Au2PdSn3 (P-3m1)

This crystal was built from Au2CuSn3 (P-3m1; itself made from AuSn by substitution) by replacing Cu by Pd.

Method
Structure relaxed by PBEsol in a DFT program. Relaxed separately: the machine-learned potential MACE-MPA-0.

Computing times, on virtual CPUs of a shared Intel Xeon (Granite Rapids) server
Method | k-points | One run
PBEsol | 9×9×2 | 3 min on 1 CPU
r2SCAN+SOC | 9×9×2 | 8.5 min on 2 CPUs
MACE-MPA-0 | n/a | under 1 s on 1 CPU
One run is the wall time to compute the 12-atom cell from scratch, at fixed geometry with those k-points, plus any analysis of its bands, orbitals and charges, which differs between methods.

The density of states is a broadened average over interpolated bands, and can be 20% or more from the value at the Fermi level itself.

Structure
data_Au2PdSn3
_symmetry_space_group_name_H-M 'P-3m1'
_symmetry_Int_Tables_number 164
_cell_length_a 4.207
_cell_length_b 4.207
_cell_length_c 16.76
_cell_angle_alpha 90
_cell_angle_beta 90
_cell_angle_gamma 120
loop_
_atom_site_label
_atom_site_fract_x
_atom_site_fract_y
_atom_site_fract_z
Pd1 0 0 0.1648
Sn1 0.3333 0.6667 0.0877
Sn2 0.6667 0.3333 0.2402
Sn3 0.3333 0.6667 0.4146
Au1 0 0 0.3295
Au2 0 0 0
Au3 0 0 0.5

Properties
Property | Method and value
Formation energy (eV/atom) | PBEsol gives −0.329, MACE-MPA-0 gives −0.299
Volume per atom (Å³) | PBEsol gives 21.41, MACE-MPA-0 gives 22.70
Bulk modulus (GPa) | MACE-MPA-0 gives 79
Density of states within 0.4 eV of E_F (states/eV per atom) | PBEsol gives 0.39
Highest phonon at Γ (cm⁻¹) | PBEsol gives 187, MACE-MPA-0 gives 174

It has no band gap in PBEsol.

Stability
At 0 K, PBEsol finds no imaginary vibration at the zone centre.